Relaxed structures: LaAs2

Films of LaAs2 with (010) faces were cut to different thicknesses. Each has the bulk's composition, and bare surfaces. The in-plane lattice was held at the bulk's, and all atoms relaxed.

LaAs2 (P21/c), relaxed in r2SCAN:
{"group": "P2_1/c", "cell": {"a": 4.259, "b": 6.98, "c": 10.726, "beta": 106.58}, "sites": [["As", "4e", 0.2857, 0.1229, 0.9511], ["As", "4e", 0.4662, 0.65, 0.1695], ["La", "4e", 0.088, 0.6859, 0.8604]]}

The (010) surface of LaAs2 (P21/c), 3.4 Å film, relaxed in r2SCAN:
6
Lattice="4.2592 -0.0237 0 -1.142 10.2872 0 0 0 14.7409" pbc="T T F"
As 2.909 1.393 6.559
As 2.822 6.043 6.559
La 0.736 3.73 7.179
La 2.295 8.861 7.562
As 1.264 0.911 8.182
As 0.209 6.548 8.182

The (010) surface of LaAs2 (P21/c), 3.4 Å film, relaxed in PBEsol:
6
Lattice="4.1838 0 0 -1.0651 10.1618 0 0 0 14.7409" pbc="T T F"
As 2.907 1.383 6.579
As 2.764 5.998 6.579
La 0.744 3.69 7.17
La 2.303 8.771 7.571
As 1.205 0.917 8.162
As 0.282 6.464 8.162

The (010) surface of LaAs2 (P21/c), 6.8 Å film, relaxed in r2SCAN:
12
Lattice="4.2592 -0.0237 0 -1.142 10.2872 0 0 0 18.156" pbc="T T F"
As -0.611 6.12 6.343
As 3.228 1.251 6.454
La 1.943 8.472 7.251
La 1.215 3.936 7.351
As 1.046 0.757 7.881
As -0.125 6.795 8.619
As 3.242 3.468 9.537
As 2.071 9.507 10.275
La 1.902 6.327 10.805
La 1.174 1.792 10.905
As -0.11 9.012 11.702
As 3.728 4.144 11.813

The (010) surface of LaAs2 (P21/c), 6.8 Å film, relaxed in PBEsol:
12
Lattice="4.1838 0 0 -1.0651 10.1618 0 0 0 18.156" pbc="T T F"
As -0.544 6.028 6.337
As 3.172 1.261 6.581
La 1.914 8.353 7.21
La 1.247 3.868 7.381
As 1.024 0.692 8.006
As -0.121 6.707 8.624
As 3.24 3.454 9.532
As 2.095 9.47 10.15
La 1.872 6.293 10.775
La 1.205 1.809 10.946
As -0.053 8.901 11.575
As 3.663 4.134 11.819

The (010) surface of LaAs2 (P21/c), 10.2 Å film, relaxed in r2SCAN:
18
Lattice="4.2592 -0.0237 0 -1.142 10.2872 0 0 0 21.5711" pbc="T T F"
As 2.608 1.581 6.525
As 2.546 6.025 6.723
La 2.464 9.064 7.026
La 0.641 3.568 7.693
As 0.359 6.771 7.848
As 1.396 0.532 8.355
As 1.843 9.745 10.02
As 3.058 3.28 10.079
La 2.463 6.522 10.192
La 0.904 1.39 11.379
As 0.357 8.435 11.492
As 0.285 4.614 11.551
As 2.955 5.663 13.216
As 3.06 1.616 13.723
La 2.199 8.699 13.878
La 0.905 3.932 14.545
As 0.987 0.893 14.848
As -0.093 6.736 15.046

The (010) surface of LaAs2 (P21/c), 10.2 Å film, relaxed in PBEsol:
18
Lattice="4.1838 0 0 -1.0651 10.1618 0 0 0 21.5711" pbc="T T F"
As 2.591 1.61 6.622
As 2.547 5.947 6.794
La 2.462 8.978 7.058
La 0.652 3.562 7.794
As 0.395 6.756 7.903
As 1.339 0.54 8.421
As 1.907 9.611 10.043
As 2.979 3.202 10.097
La 2.458 6.431 10.163
La 0.899 1.35 11.408
As 0.348 4.53 11.528
As 0.355 8.283 11.474
As 2.899 5.621 13.15
As 3.019 1.675 13.668
La 2.211 8.643 13.777
La 0.902 3.897 14.513
As 0.987 0.867 14.777
As -0.033 6.691 14.949

The (010) surface of LaAs2 (P21/c), 13.7 Å film, relaxed in r2SCAN:
24
Lattice="4.2592 -0.0237 0 -1.142 10.2872 0 0 0 24.9861" pbc="T T F"
As 2.553 1.628 6.474
As 2.472 6.064 6.707
La 2.389 9.089 6.988
La 0.566 3.613 7.644
As 0.29 6.795 7.846
As 1.325 0.578 8.288
As 1.756 9.792 9.952
As 2.991 3.367 10.053
La 2.4 6.519 10.213
La 0.795 1.47 11.274
As 0.312 8.479 11.422
As 0.199 4.64 11.632
As 2.918 5.624 13.354
As 2.805 1.785 13.564
La 2.322 8.793 13.712
La 0.717 3.744 14.773
As 0.126 6.896 14.933
As 1.362 0.471 15.034
As 1.793 9.686 16.698
As 2.827 3.469 17.14
La 2.551 6.65 17.342
La 0.728 1.174 17.998
As 0.645 4.2 18.279
As 0.564 8.636 18.512

The (010) surface of LaAs2 (P21/c), 13.7 Å film, relaxed in PBEsol:
24
Lattice="4.1838 0 0 -1.0651 10.1618 0 0 0 24.9861" pbc="T T F"
As 2.56 1.663 6.61
As 2.496 5.989 6.832
La 2.398 9.002 7.05
La 0.607 3.61 7.799
As 0.339 6.792 7.952
As 1.277 0.586 8.38
As 1.828 9.658 10
As 2.919 3.283 10.11
La 2.402 6.433 10.231
La 0.793 1.418 11.34
As 0.328 8.336 11.434
As 0.262 4.559 11.652
As 2.857 5.603 13.334
As 2.791 1.826 13.552
La 2.325 8.744 13.647
La 0.717 3.729 14.755
As 0.199 6.879 14.876
As 1.291 0.504 14.986
As 1.841 9.575 16.606
As 2.779 3.37 17.035
La 2.512 6.551 17.187
La 0.72 1.16 17.936
As 0.623 4.173 18.154
As 0.559 8.499 18.376
